Relaxed structures: SnSi3

One point defect at a time was put into SnSi3: Si vacancy (site 5 of 9); Si interstitial. The perfect cell has 48 atoms. Its lattice was held, and the atoms relaxed.

A neutral Si vacancy (site 5 of 9) in SnSi3 (P3m1), 48-atom cell, relaxed in r2SCAN:
{"group": "P3m1", "cell": {"a": 8.052, "c": 20.069}, "sites": [["Si", "1a", 0, 0, 0.3278], ["Si", "1a", 0, 0, 0.5252], ["Si", "1a", 0, 0, 0.851], ["Si", "1b", "1/3", "2/3", 0.0305], ["Si", "1b", "1/3", "2/3", 0.1469], ["Si", "1b", "1/3", "2/3", 0.3636], ["Si", "1b", "1/3", "2/3", 0.4825], ["Si", "1b", "1/3", "2/3", 0.8135], ["Si", "3d", 0.3291, 0.1645, 0.4839], ["Si", "3d", 0.3317, 0.1658, 0.8128], ["Si", "3d", 0.3328, 0.1664, 0.3645], ["Si", "3d", 0.3337, 0.1668, 0.1467], ["Si", "3d", 0.3347, 0.1673, 0.0304], ["Si", "3d", 0.5001, 0.0001, 0.519], ["Si", "3d", 0.5001, 0.0002, 0.3279], ["Si", "3d", 0.5003, 0.0005, 0.8482], ["Si", "3d", 0.5025, 0.0051, 0.6366], ["Sn", "1a", 0, 0, 0.1977], ["Sn", "1a", 0, 0, 0.9807], ["Sn", "1b", "1/3", "2/3", 0.6831], ["Sn", "3d", 0.0007, 0.5004, 0.9788], ["Sn", "3d", 0.2953, 0.1476, 0.6808], ["Sn", "3d", 0.5, 0, 0.1979]]}

A neutral Si vacancy (site 5 of 9) in SnSi3 (P3m1), 48-atom cell, relaxed in PBEsol:
{"group": "P3m1", "cell": {"a": 8.027, "c": 19.998}, "sites": [["Si", "1a", 0, 0, 0.3284], ["Si", "1a", 0, 0, 0.5292], ["Si", "1a", 0, 0, 0.8506], ["Si", "1b", "1/3", "2/3", 0.0301], ["Si", "1b", "1/3", "2/3", 0.1469], ["Si", "1b", "1/3", "2/3", 0.3641], ["Si", "1b", "1/3", "2/3", 0.4832], ["Si", "1b", "1/3", "2/3", 0.8128], ["Si", "3d", 0.328, 0.164, 0.485], ["Si", "3d", 0.3306, 0.1653, 0.8116], ["Si", "3d", 0.3323, 0.1661, 0.3653], ["Si", "3d", 0.334, 0.167, 0.1468], ["Si", "3d", 0.3353, 0.1677, 0.0302], ["Si", "3d", 0.5001, 0.0003, 0.5192], ["Si", "3d", 0.5002, 0.0004, 0.329], ["Si", "3d", 0.5004, 0.0009, 0.8467], ["Si", "3d", 0.504, 0.008, 0.6372], ["Sn", "1a", 0, 0, 0.198], ["Sn", "1a", 0, 0, 0.9804], ["Sn", "1b", "1/3", "2/3", 0.6822], ["Sn", "3d", 0, 0.5, 0.1987], ["Sn", "3d", 0.0007, 0.5003, 0.9776], ["Sn", "3d", 0.2848, 0.1424, 0.6792]]}

A neutral Si interstitial in SnSi3 (P3m1), 48-atom cell, relaxed in r2SCAN:
49
Lattice="-4.0261 -6.9734 0 -4.0261 6.9734 0 0 0 -20.0687" pbc="T T T"
Sn -3.995 2.385 -19.661
Sn -3.998 -4.572 -19.606
Sn -5.993 -1.065 -19.603
Sn -1.963 -1.09 -19.598
Si -3.965 2.496 -17.077
Si -4.005 -4.509 -16.986
Si -5.974 -0.971 -16.984
Si -1.952 -1.026 -16.985
Si -3.984 -2.176 -16.319
Si -2.01 1.307 -16.301
Si -3.945 4.802 -16.288
Si -5.976 1.402 -16.24
Sn -7.629 -0.034 -14.187
Si -5.863 2.304 -14.008
Sn -3.946 -2.127 -13.713
Sn -2.207 1.403 -13.659
Sn -3.941 4.028 -13.689
Si -3.929 -4.531 -12.775
Si -1.732 -1.183 -12.758
Si -5.755 -0.79 -12.485
Si -4.527 1.199 -12.457
Si -3.956 -4.715 -10.385
Si -1.948 -1.216 -10.395
Si -4.087 2.136 -10.324
Si -6.036 -1.296 -10.245
Si -1.975 1.101 -9.65
Si -3.962 -2.397 -9.622
Si -4.041 4.505 -9.649
Si -6.064 1.029 -9.505
Si -4.007 4.579 -7.251
Si -3.982 -2.359 -7.234
Si -6.046 1.119 -7.153
Si -1.981 1.128 -7.25
Si -4.019 -4.667 -6.477
Si -6.018 -1.219 -6.501
Si -1.973 -1.196 -6.511
Si -4.004 2.274 -6.491
Sn -4.009 -4.614 -3.881
Sn -6.006 -1.16 -3.894
Sn -1.973 -1.143 -3.902
Sn -3.991 2.342 -3.883
Si -3.984 -2.29 -2.872
Si -6.019 1.181 -2.913
Si -1.978 1.179 -2.887
Si -3.994 4.673 -2.881
Si -6.022 1.237 -0.577
Si -1.97 1.22 -0.555
Si -3.983 -2.246 -0.532
Si -3.975 4.724 -0.544

A neutral Si interstitial in SnSi3 (P3m1), 48-atom cell, relaxed in PBEsol:
49
Lattice="-4.0136 -6.9518 0 -4.0136 6.9518 0 0 0 -19.9985" pbc="T T T"
Sn -3.977 2.378 -19.57
Sn -3.985 -4.565 -19.518
Sn -5.965 -1.065 -19.512
Sn -1.942 -1.096 -19.49
Si -3.919 2.484 -16.987
Si -3.975 -4.511 -16.905
Si -5.935 -0.975 -16.9
Si -1.915 -1.045 -16.879
Si -3.952 -2.185 -16.248
Si -1.979 1.283 -16.212
Si -5.927 1.396 -16.182
Si -3.899 4.771 -16.169
Sn -7.62 0.022 -14.211
Si -5.841 2.383 -13.987
Sn -3.941 -2.117 -13.649
Sn -2.231 1.398 -13.576
Sn -3.852 4.051 -13.534
Si -3.912 -4.533 -12.732
Si -1.728 -1.162 -12.72
Si -5.805 -0.805 -12.463
Si -4.578 1.197 -12.421
Si -3.942 -4.711 -10.351
Si -1.964 -1.2 -10.362
Si -4.084 2.139 -10.299
Si -6.039 -1.297 -10.207
Si -3.962 -2.394 -9.617
Si -1.979 1.108 -9.639
Si -4.054 4.493 -9.631
Si -6.048 1.02 -9.484
Si -3.979 -2.35 -7.231
Si -1.985 1.129 -7.243
Si -4.006 4.563 -7.24
Si -6.036 1.116 -7.135
Si -4.016 -4.65 -6.48
Si -6.008 -1.219 -6.51
Si -1.977 -1.19 -6.523
Si -3.999 2.266 -6.491
Sn -3.998 -4.599 -3.887
Sn -5.984 -1.166 -3.906
Sn -1.967 -1.142 -3.918
Sn -3.977 2.329 -3.889
Si -3.966 -2.283 -2.858
Si -6.002 1.169 -2.906
Si -1.971 1.168 -2.874
Si -3.982 4.655 -2.875
Si -5.999 1.23 -0.574
Si -3.958 -2.241 -0.523
Si -1.962 1.204 -0.547
Si -3.954 4.709 -0.545
